Orthorhombic Ba2Sr2SbBr5 from first principles

Ba2Sr2SbBr5 was modelled from Sr4SbBr5 (C2/m) by replacing 50% of the Sr by Ba in an ordered pattern.

How was it computed?
Our DFT code relaxed the cell in r2SCAN, with our DFT code's soft PAW datasets, plane waves to 500 eV, Gaussian smearing of 0.02 eV. That geometry also served for the hybrid HSE06 (VASP). A copy was also relaxed with PBEsol (our DFT code).

Computing times, on virtual CPUs of a shared AMD EPYC server
Method | k-points | One run
r2SCAN (our DFT code) | 5×3×5 | 73 s on 1 CPU
PBEsol (our DFT code) | 5×3×5 | 44 s on 1 CPU
r2SCAN+D3(BJ)-ATM (our DFT code) | 5×3×5 | 46 s on 1 CPU
revM06 (VASP) | 3×2×3 | not given
HSE06 (VASP) | 3×2×3 | not given
One run is the wall time to compute the 10-atom cell from scratch, at fixed geometry with those k-points, plus any analysis of its bands, orbitals and charges, which differs between methods.

Spin-orbit coupling is left out of the properties listed below, though the crystal holds Sb. The formation energy's elemental references include the Br2 molecule.

Where are the atoms?
data_Ba2Sr2SbBr5
_symmetry_space_group_name_H-M 'Immm'
_symmetry_Int_Tables_number 71
_cell_length_a 4.814
_cell_length_b 8.768
_cell_length_c 18.46
_cell_angle_alpha 90
_cell_angle_beta 90
_cell_angle_gamma 90
loop_
_atom_site_label
_atom_site_fract_x
_atom_site_fract_y
_atom_site_fract_z
Br1 0 0.5 0
Br2 0 0.2432 0.3316
Ba1 0 0 0.1869
Sr1 0.5 0.2491 0
Sb1 0 0 0

What does the calculation predict?
Property | r2SCAN | HSE06 | PBEsol
Band gap (eV) | 1.79 | 2.14 | 1.38
Formation energy (eV/atom) | −2.295 | n/a | −2.038
Volume per atom (Å³) | 38.95 | n/a | 37.29
Mean static permittivity | 8.4 | n/a | 9.2
Bulk modulus (GPa) | n/a | n/a | 24

In r2SCAN the gap is direct; the valence edge is mainly Sb p. revM06 typically makes a semiconductor's gap 1.3 eV too wide. The hybrid revM06 in the program VASP disagrees on the band gap, giving 3.22 eV.

What is known of its stability?
At 0 K, r2SCAN finds no imaginary vibration at the zone centre. Its r2SCAN energy of mixing from Sr4SbBr5 and Ba4SbBr5 in the C2/m structure is −20 meV/atom.